Computed properties of Pt2CdSn (P-6m2)

The starting structure is that of AuSn (P6_3/mmc), with Au replaced by Pt and half of the Sn replaced by Cd in one ordered arrangement.

Method
VASP relaxed the cell in PBE, with PBE PAW potentials (Cd, Sn_d, Pt), a 450 eV cutoff, Gaussian smearing of 0.1 eV. A copy was also relaxed with the machine-learned potential PET-OMAD-S.

Computing times, on virtual CPUs of a shared server
Method | k-points | One run
PBE (VASP) | 11×11×7 | 44 s on 1 CPU
r2SCAN (VASP) | 11×11×7 | 3 min on 1 CPU
PET-OMAD-S | n/a | under 1 s on 1 CPU
One run is the wall time to compute the 4-atom cell from scratch, at fixed geometry with those k-points, plus any analysis of its bands, orbitals and charges, which differs between methods.

The density of states is a broadened average over interpolated bands, and can be 20% or more from the value at the Fermi level itself. The Fermi velocity is from interpolated bands, which at times puts it 10 to 20% too low.

Structure
The crystal is hexagonal (P-6m2). Its primitive cell in extended XYZ format, in Å:
4
Lattice="4.1448 0 0 -2.0724 3.5895 0 0 0 5.6035" pbc="T T T"
Cd 2.072 1.196 2.802
Sn 0 2.393 0
Pt 0 0 1.39
Pt 0 0 4.214

Stability
At 0 K, PBE finds no imaginary vibration at the zone centre.

Properties
Property | PBE | PET-OMAD-S
Formation energy (eV/atom) | −0.391 | −0.378
Volume per atom (Å³) | 20.84 | 19.89
Bulk modulus (GPa) | 114 | 125
Density of states at E_F (states/eV per atom) | 0.36 | n/a
Shear modulus (GPa) | 27 | 27
Highest phonon at Γ (cm⁻¹) | 150 | 167
Mean Fermi velocity (10⁵ m/s) | 8.0 | n/a

It has no band gap in PBE.